In3Ga3PAs5 (P1)

This crystal was derived from Ga6PAs5 (Cm; itself made from GaAs by substitution) by replacing 50% of the Ga by In in an ordered pattern.

r2SCAN: meta-GGA DFT (VASP), gave the structure
HSE06: hybrid DFT (VASP), at the r2SCAN geometry
PBEsol: plane-wave DFT (VASP), relaxed for itself

Computing times, on virtual CPUs of a shared Intel Xeon server
Method | k-points | One run
r2SCAN (VASP) | 4×4×4 | not given
PBEsol (VASP) | 4×4×4 | not given
SCAN (GPAW) | 4×4×4 | 19 min on 8 CPUs
HSE06 (VASP) | 3×3×2 | not given
One run is the wall time to compute the 12-atom cell from scratch, at fixed geometry with those k-points, plus any analysis of its bands, orbitals and charges, which differs between methods.

The formation energy's elemental references include orthorhombic P.

Property | r2SCAN | HSE06 | PBEsol
Band gap (eV) | 0.46 | 0.83 | 0.02
Formation energy (eV/atom) | −0.404 | n/a | −0.242
Volume per atom (Å³) | 25.02 | n/a | 24.85
Harmonic-mean electron mass (m_e) | 0.036 | n/a | n/a
Harmonic-mean hole mass (m_e) | 0.09 | n/a | n/a

In r2SCAN the valence edge is mainly As p. The tight-binding model GFN1-xTB has no result, as it failed a test of convergence.

At 0 K, the machine-learned potential SevenNet-0 finds no imaginary vibration at the zone centre. Its r2SCAN energy of mixing from Ga6PAs5 and In6PAs5 in the Cm structure is +22 meV/atom.

The crystal is triclinic (P1). Its primitive cell in fractional coordinates:
a, b, c = 7.164, 7.174, 7.161 Å; α, β, γ = 99.7°, 99.58°, 120.04°
P 0.7893 0.807 0.3665
In 0.3352 0.0008 0.9998
In 0.0018 0.3318 0
In 0.8284 0.5091 0.4978
Ga 0.666 0.6738 0.0075
Ga 0.5096 0.8281 0.4966
Ga 0.1599 0.1583 0.4967
As 0.4475 0.1092 0.3871
As 0.1432 0.4608 0.3877
As 0.9414 0.6286 0.8842
As 0.6227 0.9388 0.862
As 0.305 0.3038 0.8642

Ga has 3 As at 2.43 to 2.49 and 1 P at 2.40 to 2.44 Å.